Relaxed structures: SrIrCuZn

Films of SrIrCuZn with (11-20) faces were cut to different thicknesses. Each has the bulk's composition, and bare surfaces. The in-plane lattice was held at the bulk's, and all atoms relaxed.

SrIrCuZn (R3m), relaxed in r2SCAN+SOC:
{"group": "R3m", "cell": {"a": 4.32, "c": 15.795}, "sites": [["Cu", "3a", 0, 0, 0.1835], ["Ir", "3a", 0, 0, 0.8103], ["Sr", "3a", 0, 0, 0], ["Zn", "3a", 0, 0, 0.4895]]}

The (11-20) surface of SrIrCuZn (R3m), 4.3 Å film, relaxed in r2SCAN:
8
Lattice="7.2435 -0.0168 0 -2.0771 5.4303 0 0 0 15.1467" pbc="T T F"
Zn -1.07 2.949 6.311
Cu 4.631 0.639 6.447
Sr 2.461 2.644 6.584
Ir 0.499 4.785 6.811
Ir 5.159 2.061 8.336
Sr 5.044 5.351 8.563
Cu -0.03 3.363 8.7
Zn 3.59 0.225 8.836

The (11-20) surface of SrIrCuZn (R3m), 4.3 Å film, relaxed in PBEsol:
8
Lattice="7.1781 0.0104 0 -2.0381 5.3755 0 0 0 15.1467" pbc="T T F"
Zn -1.048 2.907 6.307
Cu 4.6 0.647 6.451
Sr 2.451 2.634 6.616
Ir 0.5 4.757 6.808
Ir 5.108 2.075 8.339
Sr 5.021 5.327 8.53
Cu -0.008 3.33 8.696
Zn 3.56 0.224 8.84

The (11-20) surface of SrIrCuZn (R3m), 4.3 Å film, relaxed in r2SCAN+SOC:
8
Lattice="7.2532 -0.0261 0 -2.0869 5.4396 0 0 0 15.1467" pbc="T T F"
Zn -1.074 2.945 6.316
Cu 4.635 0.634 6.46
Sr 2.466 2.65 6.586
Ir 0.488 4.794 6.803
Ir 5.158 2.061 8.344
Sr 5.049 5.357 8.561
Cu -0.035 3.367 8.687
Zn 3.596 0.212 8.831

The (11-20) surface of SrIrCuZn (R3m), 6.4 Å film, relaxed in r2SCAN:
12
Lattice="7.2435 -0.0168 0 -2.0771 5.4303 0 0 0 17.2934" pbc="T T F"
Sr 2.462 2.67 6.401
Zn 6.132 2.857 6.535
Ir 0.492 4.772 6.51
Cu 4.662 0.709 6.59
Zn 3.436 0.127 8.647
Ir 5.083 2.064 8.647
Cu 0.09 3.401 8.647
Sr -2.054 5.409 8.647
Cu 4.662 0.709 10.704
Zn 6.132 2.857 10.758
Ir 0.492 4.772 10.783
Sr 2.462 2.67 10.893

The (11-20) surface of SrIrCuZn (R3m), 6.4 Å film, relaxed in PBEsol:
12
Lattice="7.1781 0.0104 0 -2.0381 5.3755 0 0 0 17.2934" pbc="T T F"
Sr 2.45 2.654 6.444
Zn 6.084 2.849 6.53
Ir 0.495 4.741 6.519
Cu 4.633 0.713 6.593
Zn 3.411 0.14 8.647
Ir 5.034 2.078 8.647
Cu 0.107 3.366 8.647
Sr -2.01 5.36 8.647
Cu 4.633 0.713 10.7
Sr 2.45 2.654 10.849
Zn 6.084 2.849 10.763
Ir 0.495 4.741 10.774

The (11-20) surface of SrIrCuZn (R3m), 6.4 Å film, relaxed in r2SCAN+SOC:
12
Lattice="7.2532 -0.0261 0 -2.0869 5.4396 0 0 0 17.2934" pbc="T T F"
Sr 2.467 2.673 6.405
Zn 6.136 2.849 6.531
Ir 0.485 4.775 6.513
Cu 4.661 0.708 6.59
Zn 3.451 0.115 8.647
Ir 5.089 2.061 8.647
Cu 0.081 3.408 8.647
Sr -2.065 5.419 8.647
Cu 4.661 0.708 10.704
Zn 6.136 2.849 10.762
Ir 0.485 4.775 10.78
Sr 2.467 2.673 10.889

The (11-20) surface of SrIrCuZn (R3m), 8.6 Å film, relaxed in r2SCAN:
16
Lattice="7.2435 -0.0168 0 -2.0771 5.4303 0 0 0 19.4401" pbc="T T F"
Sr 2.493 2.675 6.414
Zn -1.084 2.86 6.473
Cu 4.646 0.668 6.55
Ir 0.496 4.757 6.587
Ir 5.066 2.068 8.536
Sr 5.158 5.41 8.534
Zn 3.461 0.136 8.73
Cu 0.05 3.444 8.69
Cu 4.71 0.72 10.75
Zn 6.044 2.842 10.71
Sr 2.574 2.704 10.906
Ir 0.405 4.792 10.904
Ir 5.156 2.033 12.853
Cu -0.014 3.391 12.89
Zn 3.576 0.136 12.967
Sr 5.076 5.382 13.026

The (11-20) surface of SrIrCuZn (R3m), 8.6 Å film, relaxed in PBEsol:
16
Lattice="7.1781 0.0104 0 -2.0381 5.3755 0 0 0 19.4401" pbc="T T F"
Sr 2.479 2.66 6.466
Zn -1.066 2.826 6.477
Cu 4.621 0.67 6.561
Ir 0.496 4.731 6.596
Sr 7.172 0.01 8.547
Ir 5.018 2.078 8.545
Zn 3.434 0.146 8.732
Cu 0.069 3.405 8.691
Cu 4.677 0.722 10.749
Zn 6.004 2.839 10.709
Sr 2.564 2.693 10.893
Ir 0.41 4.761 10.896
Ir 5.104 2.049 12.844
Cu 0.012 3.353 12.879
Zn 3.542 0.144 12.963
Sr 5.049 5.353 12.975

The (11-20) surface of SrIrCuZn (R3m), 8.6 Å film, relaxed in r2SCAN+SOC:
16
Lattice="7.2532 -0.0261 0 -2.0869 5.4396 0 0 0 19.4401" pbc="T T F"
Sr 2.498 2.676 6.418
Zn -1.087 2.862 6.475
Cu 4.651 0.662 6.553
Ir 0.489 4.764 6.585
Ir 5.069 2.062 8.538
Sr 5.157 5.411 8.537
Zn 3.464 0.13 8.73
Cu 0.042 3.451 8.689
Zn 6.048 2.837 10.71
Cu 4.712 0.718 10.751
Sr 2.574 2.705 10.903
Ir 0.399 4.795 10.903
Ir 5.159 2.031 12.855
Cu -0.019 3.394 12.887
Zn 3.583 0.13 12.965
Sr 5.082 5.383 13.022

The (11-20) surface of SrIrCuZn (R3m), 10.7 Å film, relaxed in r2SCAN:
20
Lattice="7.2435 -0.0168 0 -2.0771 5.4303 0 0 0 21.5868" pbc="T T F"
Sr 2.487 2.668 6.384
Zn -1.087 2.844 6.467
Cu 4.655 0.682 6.558
Ir 0.497 4.748 6.581
Sr -2.069 5.422 8.541
Ir 5.086 2.073 8.572
Zn 3.497 0.13 8.698
Cu 0.048 3.401 8.664
Cu 4.664 0.779 10.793
Sr 2.544 2.734 10.793
Zn 6.044 2.827 10.793
Ir 0.365 4.794 10.793
Zn 3.497 0.13 12.889
Cu 0.048 3.401 12.922
Ir 5.086 2.073 13.015
Sr -2.069 5.422 13.046
Cu 4.655 0.682 15.029
Ir 0.497 4.748 15.006
Zn -1.087 2.844 15.12
Sr 2.487 2.668 15.203

The (11-20) surface of SrIrCuZn (R3m), 10.7 Å film, relaxed in PBEsol:
20
Lattice="7.1781 0.0104 0 -2.0381 5.3755 0 0 0 21.5868" pbc="T T F"
Sr 2.474 2.652 6.451
Zn 6.109 2.822 6.476
Cu 4.628 0.684 6.572
Ir 0.499 4.721 6.594
Ir 5.036 2.085 8.583
Sr -2.028 5.373 8.563
Zn 3.473 0.134 8.705
Cu 0.067 3.366 8.673
Cu 4.631 0.781 10.793
Sr 2.53 2.721 10.793
Zn 6.001 2.822 10.793
Ir 0.368 4.764 10.793
Zn 3.473 0.134 12.881
Cu 0.067 3.366 12.914
Ir 5.036 2.085 13.004
Sr -2.028 5.373 13.024
Cu 4.628 0.684 15.015
Ir 0.499 4.721 14.992
Sr 2.474 2.652 15.136
Zn 6.109 2.822 15.111

The (11-20) surface of SrIrCuZn (R3m), 10.7 Å film, relaxed in r2SCAN+SOC:
20
Lattice="7.2532 -0.0261 0 -2.0869 5.4396 0 0 0 21.5868" pbc="T T F"
Sr 2.494 2.669 6.386
Zn -1.091 2.846 6.468
Cu 4.657 0.677 6.562
Ir 0.493 4.752 6.582
Sr -2.079 5.432 8.541
Ir 5.091 2.069 8.573
Zn 3.504 0.123 8.7
Cu 0.04 3.408 8.663
Cu 4.665 0.777 10.793
Sr 2.544 2.736 10.793
Zn 6.045 2.824 10.793
Ir 0.359 4.796 10.793
Zn 3.504 0.123 12.887
Cu 0.04 3.408 12.923
Ir 5.091 2.069 13.013
Sr -2.079 5.432 13.046
Cu 4.657 0.677 15.024
Ir 0.493 4.752 15.005
Zn -1.091 2.846 15.119
Sr 2.494 2.669 15.201
